Relaxed structures: AgBr

One point defect at a time was put into AgBr: Br vacancy; Ag interstitial. The perfect cell has 32 atoms. Its lattice was held, and the atoms relaxed.

AgBr (Fm-3m), relaxed in PBE+D3 (SIESTA):
{"group": "Fm-3m", "cell": {"a": 5.729}, "sites": [["Ag", "4a", 0, 0, 0], ["Br", "4b", 0, 0, 0.5]]}

A neutral Br vacancy in AgBr (Fm-3m), 32-atom cell, relaxed in r2SCAN (VASP):
{"group": "Im-3m", "cell": {"a": 11.566}, "sites": [["Ag", "8c", 0.25, 0.25, 0.25], ["Ag", "12d", 0, 0.25, 0.5], ["Ag", "12e", 0, 0, 0.1782], ["Br", "6b", 0, 0, 0.5], ["Br", "24h", 0, 0.2448, 0.2448]]}

A neutral Br vacancy in AgBr (Fm-3m), 32-atom cell, relaxed in PBE+D3 (SIESTA):
{"group": "Im-3m", "cell": {"a": 11.457}, "sites": [["Ag", "8c", 0.25, 0.25, 0.25], ["Ag", "12d", 0, 0.25, 0.5], ["Ag", "12e", 0, 0, 0.178], ["Br", "6b", 0, 0, 0.5], ["Br", "24h", 0, 0.2473, 0.2473]]}

A neutral Ag interstitial in AgBr (Fm-3m), 32-atom cell, relaxed in r2SCAN (VASP):
{"group": "I-43m", "cell": {"a": 11.566}, "sites": [["Ag", "2a", 0, 0, 0], ["Ag", "8c", 0.139, 0.139, 0.861], ["Ag", "24g", 0.1213, 0.373, 0.627], ["Br", "8c", 0.1363, 0.1363, 0.1363], ["Br", "24g", 0.1223, 0.1223, 0.6225]]}

A neutral Ag interstitial in AgBr (Fm-3m), 32-atom cell, relaxed in PBEsol (VASP):
{"group": "I-43m", "cell": {"a": 11.347}, "sites": [["Ag", "2a", 0, 0, 0], ["Ag", "8c", 0.1397, 0.1397, 0.8603], ["Ag", "24g", 0.1217, 0.3726, 0.6274], ["Br", "8c", 0.1363, 0.1363, 0.1363], ["Br", "24g", 0.1219, 0.1219, 0.622]]}

A neutral Ag interstitial in AgBr (Fm-3m), 32-atom cell, relaxed in PBE+D3 (SIESTA):
{"group": "I-43m", "cell": {"a": 11.457}, "sites": [["Ag", "2a", 0, 0, 0], ["Ag", "8c", 0.1408, 0.1408, 0.8592], ["Ag", "24g", 0.1195, 0.3623, 0.6377], ["Br", "8c", 0.1386, 0.1386, 0.1386], ["Br", "24g", 0.1143, 0.1143, 0.6221]]}
